Relaxed structures: Mg2SiO4

In Mg2SiO4, one Si atom in 6 was replaced by Cr, Fe or Sn. All runs used one cell of 42 atoms, in which the atoms and the lattice relaxed.

Cr substituting for Si in Mg2SiO4 (P-3m1), 1 in 6, spin-polarized, relaxed in r2SCAN:
{"group": "R3", "cell": {"a": 10.296, "c": 14.436}, "sites": [["Cr", "3a", 0, 0, 0.3119], ["Mg", "9b", 0.0005, 0.1676, 0.8333], ["Mg", "9b", 0.0006, 0.1668, 0.1644], ["Mg", "9b", 0.0029, 0.6694, 0.6664], ["Mg", "9b", 0.1662, 0.4983, 0.17], ["O", "3a", 0, 0, 0.0863], ["O", "3a", 0, 0, 0.4328], ["O", "3a", 0, 0, 0.7564], ["O", "9b", 0.0001, 0.8483, 0.2517], ["O", "9b", 0.0006, 0.8551, 0.5955], ["O", "9b", 0.0016, 0.3348, 0.9121], ["O", "9b", 0.0025, 0.4802, 0.0747], ["O", "9b", 0.1425, 0.3333, 0.7404], ["O", "9b", 0.1453, 0.1445, 0.9251], ["O", "9b", 0.1473, 0.3358, 0.0735], ["Si", "3a", 0, 0, 0.6444], ["Si", "3a", 0, 0, 0.9745], ["Si", "9b", 0.0003, 0.331, 0.3576]]}

Cr substituting for Si in Mg2SiO4 (P-3m1), 1 in 6, spin-polarized, relaxed in PBEsol:
{"group": "R3", "cell": {"a": 10.309, "c": 14.467}, "sites": [["Cr", "3a", 0, 0, 0.312], ["Mg", "9b", 0.0005, 0.1667, 0.1646], ["Mg", "9b", 0.0005, 0.1676, 0.8333], ["Mg", "9b", 0.0027, 0.6692, 0.6666], ["Mg", "9b", 0.1662, 0.4983, 0.1698], ["O", "3a", 0, 0, 0.087], ["O", "3a", 0, 0, 0.4324], ["O", "3a", 0, 0, 0.7568], ["O", "9b", 0, 0.4765, 0.407], ["O", "9b", 0.0001, 0.8485, 0.2521], ["O", "9b", 0.0006, 0.8546, 0.5953], ["O", "9b", 0.0016, 0.3347, 0.9115], ["O", "9b", 0.0023, 0.4806, 0.0747], ["O", "9b", 0.1458, 0.1451, 0.9252], ["O", "9b", 0.1476, 0.3356, 0.0735], ["Si", "3a", 0, 0, 0.6445], ["Si", "3a", 0, 0, 0.9748], ["Si", "9b", 0.0002, 0.3311, 0.3573]]}

Fe substituting for Si in Mg2SiO4 (P-3m1), 1 in 6, spin-polarized, relaxed in r2SCAN:
{"group": "R3", "cell": {"a": 10.289, "c": 14.456}, "sites": [["Fe", "3a", 0, 0, 0.9783], ["Mg", "9b", 0.0001, 0.663, 0.0008], ["Mg", "9b", 0.0003, 0.1678, 0.5], ["Mg", "9b", 0.0009, 0.1667, 0.8303], ["Mg", "9b", 0.1669, 0.4987, 0.8367], ["O", "3a", 0, 0, 0.1008], ["O", "3a", 0, 0, 0.4234], ["O", "3a", 0, 0, 0.7526], ["O", "9b", 0.0001, 0.4754, 0.0736], ["O", "9b", 0.0003, 0.3311, 0.9121], ["O", "9b", 0.0005, 0.8548, 0.2629], ["O", "9b", 0.0027, 0.4807, 0.7417], ["O", "9b", 0.1454, 0.1447, 0.5917], ["O", "9b", 0.1476, 0.336, 0.74], ["O", "9b", 0.1526, 0.1525, 0.9168], ["Si", "3a", 0, 0, 0.3116], ["Si", "3a", 0, 0, 0.6409], ["Si", "9b", 0.0005, 0.3303, 0.0242]]}

Fe substituting for Si in Mg2SiO4 (P-3m1), 1 in 6, spin-polarized, relaxed in PBEsol:
{"group": "R3", "cell": {"a": 10.303, "c": 14.483}, "sites": [["Fe", "3a", 0, 0, 0.3112], ["Mg", "9b", 0, 0.6632, 0.3342], ["Mg", "9b", 0.0004, 0.1678, 0.8334], ["Mg", "9b", 0.0009, 0.1666, 0.1639], ["Mg", "9b", 0.1669, 0.4987, 0.1698], ["O", "3a", 0, 0, 0.0867], ["O", "3a", 0, 0, 0.4333], ["O", "3a", 0, 0, 0.7571], ["O", "9b", 0, 0.476, 0.4069], ["O", "9b", 0.0001, 0.331, 0.2449], ["O", "9b", 0.0006, 0.8544, 0.5959], ["O", "9b", 0.0024, 0.481, 0.075], ["O", "9b", 0.146, 0.1452, 0.9252], ["O", "9b", 0.148, 0.3357, 0.0735], ["O", "9b", 0.1526, 0.1525, 0.2508], ["Si", "3a", 0, 0, 0.6449], ["Si", "3a", 0, 0, 0.9747], ["Si", "9b", 0.0005, 0.3303, 0.3573]]}

Sn substituting for Si in Mg2SiO4 (P-3m1), 1 in 6, relaxed in r2SCAN:
{"group": "R3", "cell": {"a": 10.319, "c": 14.583}, "sites": [["Mg", "9b", 0.0013, 0.1671, 0.8281], ["Mg", "9b", 0.0016, 0.169, 0.5], ["Mg", "9b", 0.004, 0.6698, 0.3295], ["Mg", "9b", 0.1656, 0.4958, 0.8414], ["O", "3a", 0, 0, 0.113], ["O", "3a", 0, 0, 0.4249], ["O", "3a", 0, 0, 0.7507], ["O", "9b", 0.0001, 0.4726, 0.0731], ["O", "9b", 0.0004, 0.8382, 0.9113], ["O", "9b", 0.0013, 0.8555, 0.2662], ["O", "9b", 0.0035, 0.3364, 0.5795], ["O", "9b", 0.007, 0.4833, 0.7416], ["O", "9b", 0.1457, 0.1436, 0.5911], ["O", "9b", 0.1507, 0.3403, 0.7387], ["Si", "3a", 0, 0, 0.314], ["Si", "3a", 0, 0, 0.6399], ["Si", "9b", 0.0007, 0.3286, 0.0242], ["Sn", "3a", 0, 0, 0.9838]]}

Sn substituting for Si in Mg2SiO4 (P-3m1), 1 in 6, relaxed in PBEsol:
{"group": "R3", "cell": {"a": 10.333, "c": 14.619}, "sites": [["Mg", "9b", 0.0013, 0.167, 0.8281], ["Mg", "9b", 0.0017, 0.169, 0.5], ["Mg", "9b", 0.0039, 0.6697, 0.3297], ["Mg", "9b", 0.1655, 0.4957, 0.8413], ["O", "3a", 0, 0, 0.1134], ["O", "3a", 0, 0, 0.4254], ["O", "3a", 0, 0, 0.7512], ["O", "9b", 0.0002, 0.4731, 0.0729], ["O", "9b", 0.0004, 0.8378, 0.9114], ["O", "9b", 0.0013, 0.855, 0.2662], ["O", "9b", 0.0038, 0.3363, 0.5789], ["O", "9b", 0.007, 0.4838, 0.7416], ["O", "9b", 0.1462, 0.1441, 0.5912], ["O", "9b", 0.1513, 0.3403, 0.7387], ["Si", "3a", 0, 0, 0.3141], ["Si", "3a", 0, 0, 0.6401], ["Si", "9b", 0.0007, 0.3285, 0.0239], ["Sn", "3a", 0, 0, 0.984]]}
